Relaxed structures: Hf3Ru4Ge

In Hf3Ru4Ge, one Ge atom in 4 was replaced by Al, Si or As. All runs used one cell of 32 atoms, in which the atoms and the lattice relaxed.

Hf3Ru4Ge (Pmmm), relaxed in r2SCAN:
{"group": "Pmmm", "cell": {"a": 3.221, "b": 4.463, "c": 8.917}, "sites": [["Ge", "1c", 0, 0, 0.5], ["Hf", "1a", 0, 0, 0], ["Hf", "2r", 0, 0.5, 0.2598], ["Ru", "1f", 0.5, 0.5, 0], ["Ru", "1h", 0.5, 0.5, 0.5], ["Ru", "2s", 0.5, 0, 0.2592]]}

Hf3Ru4Ge (Pmmm), relaxed in PBEsol:
{"group": "Pmmm", "cell": {"a": 3.202, "b": 4.436, "c": 8.87}, "sites": [["Ge", "1c", 0, 0, 0.5], ["Hf", "1a", 0, 0, 0], ["Hf", "2r", 0, 0.5, 0.2593], ["Ru", "1f", 0.5, 0.5, 0], ["Ru", "1h", 0.5, 0.5, 0.5], ["Ru", "2s", 0.5, 0, 0.2594]]}

Hf3Ru4Ge (Pmmm), relaxed in r2SCAN+SOC:
{"group": "Pmmm", "cell": {"a": 3.22, "b": 4.462, "c": 8.912}, "sites": [["Ge", "1c", 0, 0, 0.5], ["Hf", "1a", 0, 0, 0], ["Hf", "2r", 0, 0.5, 0.2597], ["Ru", "1f", 0.5, 0.5, 0], ["Ru", "1h", 0.5, 0.5, 0.5], ["Ru", "2s", 0.5, 0, 0.2592]]}

Al substituting for Ge in Hf3Ru4Ge (Pmmm), 1 in 4, relaxed in r2SCAN:
{"group": "Fmmm", "cell": {"a": 8.929, "b": 12.851, "c": 17.861}, "sites": [["Al", "4a", 0, 0, 0], ["Ge", "4b", 0, 0, 0.5], ["Ge", "8h", 0, 0.2444, 0], ["Hf", "8c", 0, 0.25, 0.25], ["Hf", "8i", 0, 0, 0.2503], ["Hf", "16j", 0.25, 0.25, 0.1199], ["Hf", "16n", 0.2495, 0, 0.1199], ["Ru", "16k", 0.25, 0.1251, 0.25], ["Ru", "16m", 0, 0.1251, 0.3796], ["Ru", "16m", 0, 0.1253, 0.1217], ["Ru", "16o", 0.249, 0.1251, 0.5]]}

Al substituting for Ge in Hf3Ru4Ge (Pmmm), 1 in 4, relaxed in PBEsol:
{"group": "Fmmm", "cell": {"a": 8.878, "b": 12.78, "c": 17.764}, "sites": [["Al", "4a", 0, 0, 0], ["Ge", "4b", 0, 0, 0.5], ["Ge", "8h", 0, 0.2453, 0], ["Hf", "8c", 0, 0.25, 0.25], ["Hf", "8i", 0, 0, 0.2503], ["Hf", "16j", 0.25, 0.25, 0.1202], ["Hf", "16n", 0.2494, 0, 0.1201], ["Ru", "16k", 0.25, 0.1251, 0.25], ["Ru", "16m", 0, 0.1251, 0.3795], ["Ru", "16m", 0, 0.1253, 0.1217], ["Ru", "16o", 0.2486, 0.1252, 0.5]]}

Si substituting for Ge in Hf3Ru4Ge (Pmmm), 1 in 4, relaxed in r2SCAN:
{"group": "Fmmm", "cell": {"a": 8.919, "b": 12.863, "c": 17.805}, "sites": [["Ge", "4b", 0, 0, 0.5], ["Ge", "8h", 0, 0.2483, 0], ["Hf", "8c", 0, 0.25, 0.25], ["Hf", "8i", 0, 0, 0.2499], ["Hf", "16j", 0.25, 0.25, 0.1197], ["Hf", "16n", 0.2497, 0, 0.1201], ["Ru", "16k", 0.25, 0.1252, 0.25], ["Ru", "16m", 0, 0.1236, 0.1195], ["Ru", "16m", 0, 0.1252, 0.3801], ["Ru", "16o", 0.2465, 0.1237, 0], ["Si", "4a", 0, 0, 0]]}

Si substituting for Ge in Hf3Ru4Ge (Pmmm), 1 in 4, relaxed in PBEsol:
{"group": "Fmmm", "cell": {"a": 8.867, "b": 12.783, "c": 17.711}, "sites": [["Ge", "4b", 0, 0, 0.5], ["Ge", "8h", 0, 0.2488, 0], ["Hf", "8c", 0, 0.25, 0.25], ["Hf", "8i", 0, 0, 0.2498], ["Hf", "16j", 0.25, 0.25, 0.12], ["Hf", "16n", 0.2498, 0, 0.1204], ["Ru", "16k", 0.25, 0.1252, 0.25], ["Ru", "16m", 0, 0.1237, 0.1193], ["Ru", "16m", 0, 0.1252, 0.3802], ["Ru", "16o", 0.2468, 0.1237, 0], ["Si", "4a", 0, 0, 0]]}

As substituting for Ge in Hf3Ru4Ge (Pmmm), 1 in 4, relaxed in r2SCAN:
{"group": "Fmmm", "cell": {"a": 8.9, "b": 12.956, "c": 17.829}, "sites": [["As", "4a", 0, 0, 0], ["Ge", "4b", 0, 0, 0.5], ["Ge", "8h", 0, 0.2481, 0.5], ["Hf", "8c", 0, 0.25, 0.25], ["Hf", "8i", 0, 0, 0.2499], ["Hf", "16j", 0.25, 0.25, 0.1197], ["Hf", "16n", 0.2482, 0, 0.3794], ["Ru", "16k", 0.25, 0.1251, 0.25], ["Ru", "16m", 0, 0.1236, 0.1206], ["Ru", "16m", 0, 0.1257, 0.379], ["Ru", "16o", 0.2494, 0.124, 0.5]]}

As substituting for Ge in Hf3Ru4Ge (Pmmm), 1 in 4, relaxed in PBEsol:
{"group": "Fmmm", "cell": {"a": 8.849, "b": 12.879, "c": 17.729}, "sites": [["As", "4a", 0, 0, 0], ["Ge", "4b", 0, 0, 0.5], ["Ge", "8h", 0, 0.2488, 0.5], ["Hf", "8c", 0, 0.25, 0.25], ["Hf", "8i", 0, 0, 0.25], ["Hf", "16j", 0.25, 0.25, 0.1199], ["Hf", "16n", 0.2481, 0, 0.3791], ["Ru", "16k", 0.25, 0.1251, 0.25], ["Ru", "16m", 0, 0.1234, 0.1205], ["Ru", "16m", 0, 0.1258, 0.3791], ["Ru", "16o", 0.2495, 0.1239, 0.5]]}

As substituting for Ge in Hf3Ru4Ge (Pmmm), 1 in 4, relaxed in r2SCAN+SOC:
{"group": "Fmmm", "cell": {"a": 8.9, "b": 12.949, "c": 17.819}, "sites": [["As", "4a", 0, 0, 0], ["Ge", "4b", 0, 0, 0.5], ["Ge", "8h", 0, 0.248, 0.5], ["Hf", "8c", 0, 0.25, 0.25], ["Hf", "8i", 0, 0, 0.2499], ["Hf", "16j", 0.25, 0.25, 0.1198], ["Hf", "16n", 0.2482, 0, 0.3793], ["Ru", "16k", 0.25, 0.1251, 0.25], ["Ru", "16m", 0, 0.1236, 0.1206], ["Ru", "16m", 0, 0.1256, 0.379], ["Ru", "16o", 0.2494, 0.124, 0.5]]}
